Relaxed structures: SnReSe4

Biaxial strain was applied to SnReSe4 in the (0001) plane. Positive strain is tensile. The atoms and the rest of the lattice relaxed, so that the only stress is the imposed one.

SnReSe4 (P-6m2), -0.8% biaxial strain in the (0001) plane, relaxed in rev-vdW-DF2 (VASP):
{"group": "P-6m2", "cell": {"a": 3.556, "c": 12.46}, "sites": [["Re", "1d", "1/3", "2/3", 0.5], ["Se", "2g", 0, 0, 0.3774], ["Se", "2h", "1/3", "2/3", 0.1441], ["Sn", "1a", 0, 0, 0]]}

SnReSe4 (P-6m2), +0.8% biaxial strain in the (0001) plane, relaxed in rev-vdW-DF2 (VASP):
{"group": "P-6m2", "cell": {"a": 3.614, "c": 12.294}, "sites": [["Re", "1d", "1/3", "2/3", 0.5], ["Se", "2g", 0, 0, 0.3773], ["Se", "2h", "1/3", "2/3", 0.144], ["Sn", "1a", 0, 0, 0]]}

SnReSe4 (P-6m2), +1.6% biaxial strain in the (0001) plane, relaxed in rev-vdW-DF2 (VASP):
{"group": "P-6m2", "cell": {"a": 3.642, "c": 12.204}, "sites": [["Re", "1d", "1/3", "2/3", 0.5], ["Se", "2g", 0, 0, 0.3772], ["Se", "2h", "1/3", "2/3", 0.1443], ["Sn", "1a", 0, 0, 0]]}

SnReSe4 (P-6m2), +1.6% biaxial strain in the (0001) plane, other dimensions held, relaxed in rev-vdW-DF2 (VASP):
{"group": "P-6m2", "cell": {"a": 3.642, "c": 12.381}, "sites": [["Re", "1d", "1/3", "2/3", 0.5], ["Se", "2g", 0, 0, 0.3788], ["Se", "2h", "1/3", "2/3", 0.1425], ["Sn", "1a", 0, 0, 0]]}
